Relaxed structures: Ba2LaRh

In Ba2LaRh, one Ba atom in 16 (13-fold site) was replaced by Ca or Y. All runs used one cell of 32 atoms, in which the atoms and the lattice relaxed.

Ba2LaRh (P4/nmm), relaxed in HSE06:
{"group": "P4/nmm", "origin": 2, "cell": {"a": 4.202, "c": 19.733}, "sites": [["Ba", "2c", 0.25, 0.25, 0.0903], ["Ba", "2c", 0.25, 0.25, 0.7253], ["La", "2c", 0.25, 0.25, 0.4325], ["Rh", "2c", 0.25, 0.25, 0.5799]]}

Ca substituting for Ba (13-fold site) in Ba2LaRh (P4/nmm), 1 in 16, relaxed in r2SCAN:
{"group": "I4mm", "cell": {"a": 8.31, "c": 39.684}, "sites": [["Ba", "2a", 0, 0, 0.0445], ["Ba", "2a", 0, 0, 0.545], ["Ba", "2a", 0, 0, 0.8632], ["Ba", "4b", 0, 0.5, 0.044], ["Ba", "4b", 0, 0.5, 0.3632], ["Ba", "8c", 0.2471, 0.2471, 0.453], ["Ba", "8c", 0.2497, 0.2497, 0.1374], ["Ca", "2a", 0, 0, 0.362], ["La", "2a", 0, 0, 0.2163], ["La", "2a", 0, 0, 0.7169], ["La", "4b", 0, 0.5, 0.2164], ["La", "8c", 0.2473, 0.2473, 0.2851], ["Rh", "2a", 0, 0, 0.2904], ["Rh", "2a", 0, 0, 0.7907], ["Rh", "4b", 0, 0.5, 0.2903], ["Rh", "8c", 0.2492, 0.2492, 0.2102]]}

Ca substituting for Ba (13-fold site) in Ba2LaRh (P4/nmm), 1 in 16, relaxed in PBEsol:
{"group": "I4mm", "cell": {"a": 8.176, "c": 37.755}, "sites": [["Ba", "2a", 0, 0, 0.0433], ["Ba", "2a", 0, 0, 0.5431], ["Ba", "2a", 0, 0, 0.8667], ["Ba", "4b", 0, 0.5, 0.0429], ["Ba", "4b", 0, 0.5, 0.3668], ["Ba", "8c", 0.2482, 0.2482, 0.4547], ["Ba", "8c", 0.25, 0.25, 0.6337], ["Ca", "2a", 0, 0, 0.3652], ["La", "2a", 0, 0, 0.2149], ["La", "2a", 0, 0, 0.7149], ["La", "4b", 0, 0.5, 0.2146], ["La", "8c", 0.2483, 0.2483, 0.2868], ["Rh", "2a", 0, 0, "7/24"], ["Rh", "2a", 0, 0, 0.7918], ["Rh", "4b", 0, 0.5, 0.2916], ["Rh", "8c", 0.2497, 0.2497, 0.209]]}

Ca substituting for Ba (13-fold site) in Ba2LaRh (P4/nmm), 1 in 16, relaxed in r2SCAN+rVV10:
{"group": "I4mm", "cell": {"a": 8.248, "c": 39.285}, "sites": [["Ba", "2a", 0, 0, 0.0445], ["Ba", "2a", 0, 0, 0.5451], ["Ba", "2a", 0, 0, 0.8638], ["Ba", "4b", 0, 0.5, 0.044], ["Ba", "4b", 0, 0.5, 0.3639], ["Ba", "8c", 0.2471, 0.2471, 0.4531], ["Ba", "8c", 0.2497, 0.2497, 0.1367], ["Ca", "2a", 0, 0, 0.3628], ["La", "2a", 0, 0, 0.216], ["La", "2a", 0, 0, 0.7165], ["La", "4b", 0, 0.5, 0.216], ["La", "8c", 0.2475, 0.2475, 0.2855], ["Rh", "2a", 0, 0, 0.2907], ["Rh", "2a", 0, 0, 0.7909], ["Rh", "4b", 0, 0.5, 0.2905], ["Rh", "8c", 0.2492, 0.2492, 0.2098]]}

Ca substituting for Ba (13-fold site) in Ba2LaRh (P4/nmm), 1 in 16, relaxed in HSE06:
{"group": "I4mm", "cell": {"a": 8.374, "c": 39.288}, "sites": [["Ba", "2a", 0, 0, 0.0443], ["Ba", "2a", 0, 0, 0.5449], ["Ba", "2a", 0, 0, 0.863], ["Ba", "4b", 0, 0.5, 0.0445], ["Ba", "4b", 0, 0.5, 0.3632], ["Ba", "8c", 0.2464, 0.2464, 0.4532], ["Ba", "8c", 0.25, 0.25, 0.1375], ["Ca", "2a", 0, 0, 0.3625], ["La", "2a", 0, 0, 0.2163], ["La", "2a", 0, 0, 0.7171], ["La", "4b", 0, 0.5, 0.2165], ["La", "8c", 0.2471, 0.2471, 0.2849], ["Rh", "2a", 0, 0, 0.2898], ["Rh", "2a", 0, 0, 0.7907], ["Rh", "4b", 0, 0.5, 0.2903], ["Rh", "8c", 0.2486, 0.2486, 0.21]]}

Y substituting for Ba (13-fold site) in Ba2LaRh (P4/nmm), 1 in 16, spin-polarized, relaxed in r2SCAN (doubtful: the cells may be in different spin or electronic states, so their differences needn't come from the stated change):
{"group": "I4mm", "cell": {"a": 8.3, "c": 40.014}, "sites": [["Ba", "2a", 0, 0, 0.0426], ["Ba", "2a", 0, 0, 0.5444], ["Ba", "2a", 0, 0, 0.8635], ["Ba", "4b", 0, 0.5, 0.0435], ["Ba", "4b", 0, 0.5, 0.3623], ["Ba", "8c", 0.2443, 0.2443, 0.4515], ["Ba", "8c", 0.2493, 0.2493, 0.1375], ["La", "2a", 0, 0, 0.2172], ["La", "2a", 0, 0, 0.7179], ["La", "4b", 0, 0.5, 0.2169], ["La", "8c", 0.2497, 0.2497, 0.2853], ["Rh", "2a", 0, 0, 0.2947], ["Rh", "2a", 0, 0, 0.7918], ["Rh", "4b", 0, 0.5, 0.2896], ["Rh", "8c", 0.2481, 0.2481, 0.2118], ["Y", "2a", 0, 0, 0.3591]]}

Y substituting for Ba (13-fold site) in Ba2LaRh (P4/nmm), 1 in 16, spin-polarized, relaxed in PBEsol (doubtful):
{"group": "I4mm", "cell": {"a": 8.173, "c": 37.496}, "sites": [["Ba", "2a", 0, 0, 0.0416], ["Ba", "2a", 0, 0, 0.5423], ["Ba", "2a", 0, 0, 0.8675], ["Ba", "4b", 0, 0.5, 0.0417], ["Ba", "4b", 0, 0.5, 0.3675], ["Ba", "8c", 0.2455, 0.2455, 0.4531], ["Ba", "8c", 0.2498, 0.2498, 0.1333], ["La", "2a", 0, 0, 0.2148], ["La", "2a", 0, 0, 0.7149], ["La", "4b", 0, 0.5, 0.2147], ["La", "8c", 0.2498, 0.2498, 0.2878], ["Rh", "2a", 0, 0, 0.2955], ["Rh", "2a", 0, 0, 0.7926], ["Rh", "4b", 0, 0.5, 0.2918], ["Rh", "8c", 0.2484, 0.2484, 0.2096], ["Y", "2a", 0, 0, 0.364]]}

Y substituting for Ba (13-fold site) in Ba2LaRh (P4/nmm), 1 in 16, spin-polarized, relaxed in r2SCAN+rVV10 (doubtful: the cells may be in different spin or electronic states, so their differences needn't come from the stated change):
{"group": "I4mm", "cell": {"a": 8.236, "c": 39.61}, "sites": [["Ba", "2a", 0, 0, 0.042], ["Ba", "2a", 0, 0, 0.5446], ["Ba", "2a", 0, 0, 0.8643], ["Ba", "4b", 0, 0.5, 0.0434], ["Ba", "4b", 0, 0.5, 0.3629], ["Ba", "8c", 0.2437, 0.2437, 0.4515], ["Ba", "8c", 0.2491, 0.2491, 0.1369], ["La", "2a", 0, 0, 0.217], ["La", "2a", 0, 0, 0.7175], ["La", "4b", 0, 0.5, 0.2165], ["La", "8c", 0.2496, 0.2496, 0.2857], ["Rh", "2a", 0, 0, 0.2948], ["Rh", "2a", 0, 0, 0.7922], ["Rh", "4b", 0, 0.5, 0.2898], ["Rh", "8c", 0.2483, 0.2483, 0.2114], ["Y", "2a", 0, 0, 0.3601]]}
